Crystal record: CuPdCo8Ni (Cm)

CuPdCo8Ni was built from Rh2Co8Ni (C2/m) by replacing Rh by Pd, then replacing 50% of the Pd by Cu in an ordered pattern.

The DFT code relaxed the cell in r2SCAN, with the DFT code's soft PAW datasets, plane waves to 500 eV, Gaussian smearing of 0.1 eV. A copy was also relaxed with the hybrid HSE06.

Computing times, on virtual CPUs of a shared AMD EPYC server
Method | k-points | One run
r2SCAN | 9×6×9 | 3.5 min on 4 CPUs
r2SCAN (second run) | 9×6×9 | 3.7 min on 2 CPUs
HSE03 | 9×6×9 | 5.3 min on 16 CPUs
HSE06 | 9×6×9 | 4.8 min on 16 CPUs
One run is the wall time to compute the 11-atom cell from scratch, at fixed geometry with those k-points, plus any analysis of its bands, orbitals and charges, which differs between methods.

r2SCAN tends to overstate a metal's moments. HSE06 tends to make a metal's bands too wide and its moments too large, so a GGA is often nearer to measurement. The density of states is a broadened average over interpolated bands, and can be 20% or more from the value at the Fermi level itself. Bulk CuPdCo8Ni was computed with parallel spins. At its relaxed geometry under PBEsol, the lower of two antiparallel starts ends about 55 meV per magnetic atom higher, and no other order was tried.

Property | Method and value
Formation energy (eV/atom) | r2SCAN gives 0.030, HSE06 gives −0.165
Spin moment per atom (μB) | r2SCAN gives 1.44, HSE06 gives 1.57
Volume per atom (Å³) | r2SCAN gives 11.26, HSE06 gives 12.34
Density of states within 0.4 eV of E_F (states/eV per atom) | r2SCAN gives 0.79, HSE06 gives 0.28

It has no band gap in r2SCAN, and the states at the Fermi level are mainly Co d. It has none in HSE03 or HSE06 either. PBEsol in a DFT program disagrees on the density of states within 0.4 eV of E_F, giving 1.03 states/eV per atom.

At 0 K, the machine-learned potential PET-OMat-S finds no imaginary vibration in a supercell of 22 atoms. In r2SCAN it is unstable against its elements.

data_CuPdCo8Ni
_symmetry_space_group_name_H-M 'Cm'
_symmetry_Int_Tables_number 8
_cell_length_a 12.842
_cell_length_b 3.586
_cell_length_c 5.546
_cell_angle_alpha 90
_cell_angle_beta 104.04
_cell_angle_gamma 90
loop_
_atom_site_label
_atom_site_fract_x
_atom_site_fract_y
_atom_site_fract_z
Co1 0.9158 0 0.5522
Co2 0.0855 0 0.4522
Co3 0.8231 0 0.0884
Co4 0.1767 0 0.9019
Co5 0.6332 0 0.1622
Co6 0.365 0 0.8353
Co7 0.5411 0 0.7284
Co8 0.4616 0 0.2729
Ni1 0.0004 0 0.9996
Cu1 0.7238 0 0.6416
Pd1 0.2739 0 0.3654